Sr4SSe3 (Cmmm)

This crystal was built from Ba4SSe3 (Cmmm) by replacing Ba by Sr.

Method
We optimised the atoms and lattice with plane-wave r2SCAN in our DFT code, keeping the symmetry. We then ran the hybrid HSE06 (VASP) on the result. For comparison we relaxed it with PBEsol (our DFT code) and the machine-learned potential PET-OMat-S.

Computing times, on virtual CPUs of a shared Intel Xeon server
Method | k-points | One run
r2SCAN (our DFT code) | 4×4×6 | 75 s on 1 CPU
PBEsol (our DFT code) | 4×4×6 | 44 s on 1 CPU
SCAN (VASP) | 4×4×6 | not given
TASK (GPAW) | 4×4×6 | not given
B3PW91 (VASP) | 2×2×3 | not given
HSE06 (VASP) | 2×2×3 | not given
PET-OMat-S | n/a | under 1 s on 1 CPU
One run is the wall time to compute the 8-atom cell from scratch, at fixed geometry with those k-points, plus any analysis of its bands, orbitals and charges, which differs between methods.

The formation energy's elemental references include the S8 molecule.

Structure
The crystal is orthorhombic (Cmmm). Its primitive cell in POSCAR format:
Sr4SSe3
1.0
0 -6.2167 4.3966
0 6.2167 4.3966
-4.3953 0 0
S Se Sr
1 3 4
Direct
0 0 0.5
0.5 0.5 0.5
0 0.5 0
0.5 0 0
0.2446 0.2446 0
0.7554 0.7554 0
0.7528 0.2472 0.5
0.2472 0.7528 0.5

Stability
At 0 K, r2SCAN finds no imaginary vibration at the zone centre.

Properties
Property | r2SCAN | HSE06 | PBEsol | PET-OMat-S
Band gap (eV) | 2.69 | 3.15 | 2.06 | n/a
Formation energy (eV/atom) | −2.401 | n/a | −2.107 | −2.080
Volume per atom (Å³) | 30.03 | n/a | 28.94 | 30.42
Mean static permittivity | 10.6 | n/a | 11.6 | n/a
Bulk modulus (GPa) | n/a | n/a | 47 | 42
Harmonic-mean hole mass (m_e) | 0.49 | n/a | 0.43 | n/a
Mean electronic permittivity | 4.59 | n/a | 5.26 | n/a
Shear modulus (GPa) | n/a | n/a | 30 | 28
Debye temperature from elasticity (K) | n/a | n/a | 281 | 273
Highest TO phonon at Γ (cm⁻¹) | 197 | n/a | 194 | 187

In r2SCAN the gap is direct; the valence edge is mainly Se p; the conduction edge is mainly Sr d.